Relaxed structures: Ti4AuIn3

In Ti4AuIn3, every In atom was replaced by Al, Zn or Tl. Each began in the structure of Ti4AuIn3, and the atoms and the lattice relaxed within its symmetry.

Ti4AuIn3 (P4/mmm), relaxed in PBEsol:
{"group": "P4/mmm", "cell": {"a": 2.955, "c": 16.407}, "sites": [["Au", "1c", 0.5, 0.5, 0], ["In", "1d", 0.5, 0.5, 0.5], ["In", "2h", 0.5, 0.5, 0.2431], ["Ti", "2g", 0, 0, 0.1142], ["Ti", "2g", 0, 0, 0.372]]}

Ti4AuIn3 (P4/mmm), relaxed in r2SCAN+SOC:
{"group": "P4/mmm", "cell": {"a": 2.975, "c": 16.585}, "sites": [["Au", "1c", 0.5, 0.5, 0], ["In", "1d", 0.5, 0.5, 0.5], ["In", "2h", 0.5, 0.5, 0.2428], ["Ti", "2g", 0, 0, 0.1137], ["Ti", "2g", 0, 0, 0.3722]]}

Ti4AuAl3 (P4/mmm), relaxed in PBEsol:
{"group": "P4/mmm", "cell": {"a": 2.812, "c": 16.05}, "sites": [["Al", "1d", 0.5, 0.5, 0.5], ["Al", "2h", 0.5, 0.5, 0.2496], ["Au", "1c", 0.5, 0.5, 0], ["Ti", "2g", 0, 0, 0.1275], ["Ti", "2g", 0, 0, 0.3748]]}

Ti4AuAl3 (P4/mmm), relaxed in r2SCAN+SOC:
{"group": "P4/mmm", "cell": {"a": 2.829, "c": 16.148}, "sites": [["Al", "1d", 0.5, 0.5, 0.5], ["Al", "2h", 0.5, 0.5, 0.2495], ["Au", "1c", 0.5, 0.5, 0], ["Ti", "2g", 0, 0, 0.1272], ["Ti", "2g", 0, 0, 0.3751]]}

Ti4AuZn3 (P4/mmm), relaxed in PBEsol:
{"group": "P4/mmm", "cell": {"a": 2.845, "c": 15.069}, "sites": [["Au", "1c", 0.5, 0.5, 0], ["Ti", "2g", 0, 0, 0.1329], ["Ti", "2g", 0, 0, 0.3778], ["Zn", "1d", 0.5, 0.5, 0.5], ["Zn", "2h", 0.5, 0.5, 0.2547]]}

Ti4AuZn3 (P4/mmm), relaxed in r2SCAN+SOC:
{"group": "P4/mmm", "cell": {"a": 2.872, "c": 15.102}, "sites": [["Au", "1c", 0.5, 0.5, 0], ["Ti", "2g", 0, 0, 0.1328], ["Ti", "2g", 0, 0, 0.3779], ["Zn", "1d", 0.5, 0.5, 0.5], ["Zn", "2h", 0.5, 0.5, 0.2545]]}

Ti4AuTl3 (P4/mmm), relaxed in PBEsol:
{"group": "P4/mmm", "cell": {"a": 3.016, "c": 16.206}, "sites": [["Au", "1c", 0.5, 0.5, 0], ["Ti", "2g", 0, 0, 0.1126], ["Ti", "2g", 0, 0, 0.3714], ["Tl", "1d", 0.5, 0.5, 0.5], ["Tl", "2h", 0.5, 0.5, 0.2426]]}

Ti4AuTl3 (P4/mmm), relaxed in r2SCAN+SOC:
{"group": "P4/mmm", "cell": {"a": 3.027, "c": 16.367}, "sites": [["Au", "1c", 0.5, 0.5, 0], ["Ti", "2g", 0, 0, 0.1126], ["Ti", "2g", 0, 0, 0.3716], ["Tl", "1d", 0.5, 0.5, 0.5], ["Tl", "2h", 0.5, 0.5, 0.2425]]}

Ti4AuAl3 (P4/mmm), held on the lattice of Ti4AuIn3, relaxed in r2SCAN:
{"group": "P4/mmm", "cell": {"a": 2.979, "c": 16.576}, "sites": [["Al", "1d", 0.5, 0.5, 0.5], ["Al", "2h", 0.5, 0.5, 0.247], ["Au", "1c", 0.5, 0.5, 0], ["Ti", "2g", 0, 0, 0.1243], ["Ti", "2g", 0, 0, 0.3737]]}

Ti4AuAl3 (P4/mmm), held on the lattice of Ti4AuIn3, relaxed in PBEsol:
{"group": "P4/mmm", "cell": {"a": 2.955, "c": 16.407}, "sites": [["Al", "1d", 0.5, 0.5, 0.5], ["Al", "2h", 0.5, 0.5, 0.2465], ["Au", "1c", 0.5, 0.5, 0], ["Ti", "2g", 0, 0, 0.1235], ["Ti", "2g", 0, 0, 0.3733]]}

Ti4AuAl3 (P4/mmm), held on the lattice of Ti4AuIn3, relaxed in r2SCAN+SOC:
{"group": "P4/mmm", "cell": {"a": 2.975, "c": 16.585}, "sites": [["Al", "1d", 0.5, 0.5, 0.5], ["Al", "2h", 0.5, 0.5, 0.2465], ["Au", "1c", 0.5, 0.5, 0], ["Ti", "2g", 0, 0, 0.1233], ["Ti", "2g", 0, 0, 0.3737]]}
